Relaxed structures: ZnS

In ZnS, every S atom was replaced by Se or Te. Each began in the structure of ZnS, and the atoms and the lattice relaxed within its symmetry.

ZnTe (P63mc), relaxed in PBE+D3(BJ) (GPAW):
{"group": "P6_3mc", "cell": {"a": 4.279, "c": 7.055}, "sites": [["Te", "2b", "1/3", "2/3", 0.3741], ["Zn", "2b", "1/3", "2/3", 0.0009]]}

ZnSe (P63mc), held on the lattice of ZnS, relaxed in PBE+D3(BJ) (GPAW):
{"group": "P6_3mc", "cell": {"a": 3.793, "c": 6.232}, "sites": [["Se", "2b", "1/3", "2/3", 0.3741], ["Zn", "2b", "1/3", "2/3", 0.0009]]}
